Relaxed structures: CoAu2CuSn4

In CoAu2CuSn4, one Cu atom in 4 was replaced by Cd or Pt. All runs used one cell of 32 atoms, in which the atoms and the lattice relaxed.

CoAu2CuSn4 (P2/m), relaxed in PBEsol:
{"group": "P2/m", "cell": {"a": 5.272, "b": 4.153, "c": 7.14, "beta": 90.32}, "sites": [["Au", "1d", 0.5, 0, 0], ["Au", "1h", 0.5, 0.5, 0.5], ["Co", "1f", 0, 0.5, 0.5], ["Cu", "1a", 0, 0, 0], ["Sn", "2m", 0.2132, 0, 0.3432], ["Sn", "2n", 0.2171, 0.5, 0.8273]]}

CoAu2CuSn4 (P2/m), relaxed in r2SCAN+rVV10:
{"group": "P2/m", "cell": {"a": 5.276, "b": 4.16, "c": 7.138, "beta": 90.35}, "sites": [["Au", "1d", 0.5, 0, 0], ["Au", "1h", 0.5, 0.5, 0.5], ["Co", "1f", 0, 0.5, 0.5], ["Cu", "1a", 0, 0, 0], ["Sn", "2m", 0.2121, 0, 0.3437], ["Sn", "2n", 0.2156, 0.5, 0.8277]]}

CoAu2CuSn4 (P2/m), relaxed in HSE06:
{"group": "P2/m", "cell": {"a": 5.28, "b": 4.195, "c": 7.171, "beta": 90.63}, "sites": [["Au", "1d", 0.5, 0, 0], ["Au", "1h", 0.5, 0.5, 0.5], ["Co", "1f", 0, 0.5, 0.5], ["Cu", "1a", 0, 0, 0], ["Sn", "2m", 0.212, 0, 0.3479], ["Sn", "2n", 0.2163, 0.5, 0.8257]]}

CoAu2CuSn4 (P2/m), relaxed in HISS:
{"group": "P2/m", "cell": {"a": 5.265, "b": 4.165, "c": 7.149, "beta": 90.68}, "sites": [["Au", "1d", 0.5, 0, 0], ["Au", "1h", 0.5, 0.5, 0.5], ["Co", "1f", 0, 0.5, 0.5], ["Cu", "1a", 0, 0, 0], ["Sn", "2m", 0.2106, 0, 0.3487], ["Sn", "2n", 0.2151, 0.5, 0.8241]]}

Cd substituting for Cu in CoAu2CuSn4 (P2/m), 1 in 4, relaxed in r2SCAN:
{"group": "C2/m", "cell": {"a": 10.666, "b": 16.894, "c": 8.931, "beta": 125.9}, "sites": [["Au", "4e", 0.25, 0.25, 0], ["Au", "4h", 0, 0.13, 0.5], ["Au", "4h", 0, 0.3763, 0.5], ["Au", "4i", 0.2425, 0.5, 0.9975], ["Cd", "2a", 0, 0, 0], ["Co", "8j", 0.2491, 0.3749, 0.498], ["Cu", "2b", 0, 0.5, 0], ["Cu", "4g", 0, 0.2509, 0], ["Sn", "4i", 0.0684, 0.5, 0.3458], ["Sn", "4i", 0.0696, 0, 0.3667], ["Sn", "8j", 0.0681, 0.2506, 0.3444], ["Sn", "8j", 0.193, 0.3747, 0.1718], ["Sn", "8j", 0.2052, 0.1319, 0.1809]]}

Cd substituting for Cu in CoAu2CuSn4 (P2/m), 1 in 4, relaxed in PBEsol:
{"group": "C2/m", "cell": {"a": 10.61, "b": 16.776, "c": 8.89, "beta": 125.99}, "sites": [["Au", "4e", 0.25, 0.25, 0], ["Au", "4h", 0, 0.1299, 0.5], ["Au", "4h", 0, 0.3762, 0.5], ["Au", "4i", 0.2427, 0.5, 0.9974], ["Cd", "2a", 0, 0, 0], ["Co", "8j", 0.2492, 0.3749, 0.4982], ["Cu", "2b", 0, 0.5, 0], ["Cu", "4g", 0, 0.2509, 0], ["Sn", "4i", 0.0669, 0.5, 0.3449], ["Sn", "4i", 0.0679, 0, 0.3643], ["Sn", "8j", 0.0665, 0.2507, 0.3432], ["Sn", "8j", 0.1945, 0.3748, 0.1721], ["Sn", "8j", 0.2054, 0.1316, 0.1805]]}

Cd substituting for Cu in CoAu2CuSn4 (P2/m), 1 in 4, relaxed in r2SCAN+rVV10:
{"group": "C2/m", "cell": {"a": 10.618, "b": 16.819, "c": 8.888, "beta": 126.0}, "sites": [["Au", "4e", 0.25, 0.25, 0], ["Au", "4h", 0, 0.1302, 0.5], ["Au", "4h", 0, 0.3764, 0.5], ["Au", "4i", 0.2429, 0.5, 0.998], ["Cd", "2a", 0, 0, 0], ["Co", "8j", 0.2493, 0.3749, 0.4984], ["Cu", "2b", 0, 0.5, 0], ["Cu", "4g", 0, 0.2508, 0], ["Sn", "4i", 0.068, 0.5, 0.3456], ["Sn", "4i", 0.0682, 0, 0.3657], ["Sn", "8j", 0.0675, 0.2507, 0.344], ["Sn", "8j", 0.193, 0.3747, 0.1715], ["Sn", "8j", 0.2049, 0.1318, 0.1801]]}

Cd substituting for Cu in CoAu2CuSn4 (P2/m), 1 in 4, relaxed in HSE06:
{"group": "C2/m", "cell": {"a": 10.629, "b": 16.907, "c": 8.895, "beta": 125.4}, "sites": [["Au", "4e", 0.25, 0.25, 0], ["Au", "4h", 0, 0.1296, 0.5], ["Au", "4h", 0, 0.3765, 0.5], ["Au", "4i", 0.2408, 0.5, 0.994], ["Cd", "2a", 0, 0, 0], ["Co", "8j", 0.2488, 0.3745, 0.4977], ["Cu", "2b", 0, 0.5, 0], ["Cu", "4g", 0, 0.251, 0], ["Sn", "4i", 0.071, 0.5, 0.3491], ["Sn", "4i", 0.0731, 0, 0.3697], ["Sn", "8j", 0.0705, 0.2506, 0.3481], ["Sn", "8j", 0.1952, 0.3751, 0.174], ["Sn", "8j", 0.207, 0.1317, 0.1833]]}

Cd substituting for Cu in CoAu2CuSn4 (P2/m), 1 in 4, relaxed in HISS:
{"group": "C2/m", "cell": {"a": 10.593, "b": 16.806, "c": 8.854, "beta": 125.19}, "sites": [["Au", "4e", 0.25, 0.25, 0], ["Au", "4h", 0, 0.1293, 0.5], ["Au", "4h", 0, 0.3765, 0.5], ["Au", "4i", 0.2401, 0.5, 0.9926], ["Cd", "2a", 0, 0, 0], ["Co", "8j", 0.2485, 0.3745, 0.4974], ["Cu", "2b", 0, 0.5, 0], ["Cu", "4g", 0, 0.2511, 0], ["Sn", "4i", 0.0723, 0.5, 0.3499], ["Sn", "4i", 0.0753, 0, 0.3707], ["Sn", "8j", 0.0719, 0.2504, 0.3491], ["Sn", "8j", 0.1961, 0.3752, 0.1758], ["Sn", "8j", 0.2079, 0.1317, 0.1853]]}

Pt substituting for Cu in CoAu2CuSn4 (P2/m), 1 in 4, relaxed in r2SCAN:
{"group": "C2/m", "cell": {"a": 10.637, "b": 16.668, "c": 8.94, "beta": 126.06}, "sites": [["Au", "4e", 0.25, 0.25, 0], ["Au", "4h", 0, 0.1252, 0.5], ["Au", "4h", 0, 0.3756, 0.5], ["Au", "4i", 0.2393, 0.5, 0.9973], ["Co", "8j", 0.2499, 0.3747, 0.5001], ["Cu", "2b", 0, 0.5, 0], ["Cu", "4g", 0, 0.2507, 0], ["Pt", "2a", 0, 0, 0], ["Sn", "4i", 0.0666, 0, 0.3445], ["Sn", "4i", 0.0691, 0.5, 0.3455], ["Sn", "8j", 0.0658, 0.2497, 0.3422], ["Sn", "8j", 0.1956, 0.374, 0.1763], ["Sn", "8j", 0.1979, 0.1262, 0.1761]]}

Pt substituting for Cu in CoAu2CuSn4 (P2/m), 1 in 4, relaxed in PBEsol:
{"group": "C2/m", "cell": {"a": 10.579, "b": 16.573, "c": 8.895, "beta": 126.1}, "sites": [["Au", "4e", 0.25, 0.25, 0], ["Au", "4h", 0, 0.1253, 0.5], ["Au", "4h", 0, 0.3756, 0.5], ["Au", "4i", 0.24, 0.5, 0.9974], ["Co", "8j", 0.2499, 0.3746, 0.4999], ["Cu", "2b", 0, 0.5, 0], ["Cu", "4g", 0, 0.2506, 0], ["Pt", "2a", 0, 0, 0], ["Sn", "4i", 0.0653, 0, 0.3443], ["Sn", "4i", 0.0678, 0.5, 0.3449], ["Sn", "8j", 0.0645, 0.2498, 0.3416], ["Sn", "8j", 0.1964, 0.374, 0.1759], ["Sn", "8j", 0.1988, 0.1263, 0.176]]}

Pt substituting for Cu in CoAu2CuSn4 (P2/m), 1 in 4, relaxed in r2SCAN+rVV10:
{"group": "C2/m", "cell": {"a": 10.591, "b": 16.586, "c": 8.896, "beta": 126.09}, "sites": [["Au", "4e", 0.25, 0.25, 0], ["Au", "4h", 0, 0.1253, 0.5], ["Au", "4h", 0, 0.3756, 0.5], ["Au", "4i", 0.2395, 0.5, 0.9973], ["Co", "8j", 0.2499, 0.3747, 0.5], ["Cu", "2b", 0, 0.5, 0], ["Cu", "4g", 0, 0.2506, 0], ["Pt", "2a", 0, 0, 0], ["Sn", "4i", 0.066, 0, 0.3445], ["Sn", "4i", 0.0687, 0.5, 0.3454], ["Sn", "8j", 0.0653, 0.2497, 0.3419], ["Sn", "8j", 0.1957, 0.374, 0.1759], ["Sn", "8j", 0.1982, 0.1263, 0.1759]]}

Pt substituting for Cu in CoAu2CuSn4 (P2/m), 1 in 4, relaxed in HSE06:
{"group": "C2/m", "cell": {"a": 10.622, "b": 16.654, "c": 8.917, "beta": 125.88}, "sites": [["Au", "4e", 0.25, 0.25, 0], ["Au", "4h", 0, 0.1243, 0.5], ["Au", "4h", 0, 0.3751, 0.5], ["Au", "4i", 0.2383, 0.5, 0.9951], ["Co", "8j", 0.2498, 0.3744, 0.5002], ["Cu", "2b", 0, 0.5, 0], ["Cu", "4g", 0, 0.2517, 0], ["Pt", "2a", 0, 0, 0], ["Sn", "4i", 0.0689, 0, 0.3455], ["Sn", "4i", 0.0706, 0.5, 0.3491], ["Sn", "8j", 0.0673, 0.2493, 0.3451], ["Sn", "8j", 0.1981, 0.3745, 0.1794], ["Sn", "8j", 0.1982, 0.1258, 0.1772]]}

Pt substituting for Cu in CoAu2CuSn4 (P2/m), 1 in 4, relaxed in HISS:
{"group": "C2/m", "cell": {"a": 10.598, "b": 16.541, "c": 8.882, "beta": 125.84}, "sites": [["Au", "4e", 0.25, 0.25, 0], ["Au", "4h", 0, 0.1239, 0.5], ["Au", "4h", 0, 0.3747, 0.5], ["Au", "4i", 0.2375, 0.5, 0.9938], ["Co", "8j", 0.2497, 0.3743, 0.5001], ["Cu", "2b", 0, 0.5, 0], ["Cu", "4g", 0, 0.2523, 0], ["Pt", "2a", 0, 0, 0], ["Sn", "4i", 0.0708, 0, 0.3462], ["Sn", "4i", 0.0721, 0.5, 0.3503], ["Sn", "8j", 0.0685, 0.2491, 0.3457], ["Sn", "8j", 0.198, 0.1259, 0.1782], ["Sn", "8j", 0.1987, 0.3748, 0.1809]]}
